Relaxed structures: InGaPAs

Films of InGaPAs with (010) faces were cut to different thicknesses. Each has the bulk's composition, and bare surfaces. Indices refer to the conventional cell of the ordered crystal (Cm). The in-plane lattice was held at the bulk's, and all atoms relaxed.

The (010) surface of InGaPAs (Cm), 4.1 Å film, relaxed in PBE:
16
Lattice="13.5884 0.001 0 -0.0385 7.1654 0 0 0 15.0537" pbc="T T F"
As 9.308 1.029 5.869
P 5.712 5.963 6.209
As 12.632 6.155 6.391
P 2.323 1.172 6.734
In 6.921 0.907 6.955
Ga 10.253 6.269 7
In 3.52 6.234 7.423
Ga 0.107 0.937 7.461
In 10.334 2.652 7.631
Ga 6.882 4.52 7.592
Ga 3.478 2.686 8.054
In 0.108 4.489 8.099
P 9.098 4.755 8.319
As 5.857 2.571 8.663
P 12.525 2.381 8.845
As 2.494 4.611 9.185

The (010) surface of InGaPAs (Cm), 6.2 Å film, relaxed in PBE:
24
Lattice="13.5884 0.001 0 -0.0385 7.1654 0 0 0 17.1073" pbc="T T F"
As 9.428 1.371 6.138
As 12.575 5.922 6.224
P 2.393 1.29 6.429
P 5.985 5.738 6.359
In 6.95 0.887 6.793
In 3.559 6.255 6.809
Ga 10.273 6.401 6.929
Ga 0.153 0.806 6.951
Ga 3.146 2.182 8.554
P 12.714 2.279 8.554
In 10.076 2.408 8.554
As 5.722 2.496 8.554
As 2.437 4.591 8.554
In 13.371 4.813 8.554
Ga 6.629 4.938 8.554
P 9.186 4.952 8.554
Ga 0.153 0.806 10.157
Ga 10.273 6.401 10.179
In 6.95 0.887 10.314
In 3.559 6.255 10.299
P 2.393 1.29 10.678
P 5.985 5.738 10.749
As 12.575 5.922 10.883
As 9.428 1.371 10.969

The (010) surface of InGaPAs (Cm), 8.2 Å film, relaxed in PBE:
32
Lattice="13.5884 0.001 0 -0.0385 7.1654 0 0 0 19.161" pbc="T T F"
As 9.445 1.257 6.016
P 5.979 5.767 6.335
As 12.605 5.992 6.256
P 2.394 1.293 6.568
In 6.998 0.872 6.835
In 3.616 6.307 6.99
Ga 10.293 6.368 6.986
Ga 0.182 0.805 7.149
In 10.14 2.4 8.326
Ga 6.702 4.866 8.427
As 5.754 2.498 8.491
In 13.419 4.785 8.479
P 9.206 4.863 8.5
Ga 3.212 2.295 8.571
P 12.729 2.301 8.66
As 2.464 4.661 8.657
As 9.278 1.079 10.504
P 5.915 5.883 10.501
Ga 9.987 5.878 10.59
In 6.644 1.202 10.682
P 2.431 1.28 10.661
Ga 13.515 1.284 10.734
As 12.529 6.081 10.67
In 3.326 5.982 10.835
Ga 6.957 4.389 12.012
In 10.43 2.725 12.171
Ga 3.518 2.785 12.175
In 0.184 4.454 12.326
P 9.169 4.876 12.593
P 12.793 2.185 12.826
As 5.83 2.409 12.905
As 2.632 4.839 13.145

The (010) surface of InGaPAs (Cm), 10.3 Å film, relaxed in PBE:
40
Lattice="13.5884 0.001 0 -0.0385 7.1654 0 0 0 21.2146" pbc="T T F"
As 9.482 1.309 6.091
As 12.575 5.965 6.215
P 6.06 5.775 6.415
P 2.405 1.266 6.53
In 7.037 0.9 6.869
In 3.661 6.301 6.904
Ga 10.303 6.395 7.032
Ga 0.187 0.764 7.089
In 10.158 2.43 8.422
In 13.426 4.767 8.432
As 5.746 2.535 8.474
As 2.468 4.605 8.483
Ga 6.728 4.891 8.541
Ga 3.214 2.251 8.555
P 12.753 2.284 8.604
P 9.222 4.897 8.584
P 2.445 1.213 10.607
In 6.64 1.209 10.607
As 9.288 1.181 10.607
Ga 13.562 1.217 10.607
In 3.333 5.93 10.607
P 5.936 5.881 10.607
Ga 10.032 5.982 10.607
As 12.555 6.041 10.607
P 12.753 2.284 12.611
P 9.222 4.897 12.631
Ga 3.214 2.251 12.66
As 5.746 2.535 12.74
As 2.468 4.605 12.732
Ga 6.728 4.891 12.673
In 10.158 2.43 12.792
In 13.426 4.767 12.783
Ga 0.187 0.764 14.125
Ga 10.303 6.395 14.183
In 7.037 0.9 14.346
In 3.661 6.301 14.31
P 2.405 1.266 14.685
P 6.06 5.775 14.8
As 12.575 5.965 15
As 9.482 1.309 15.124
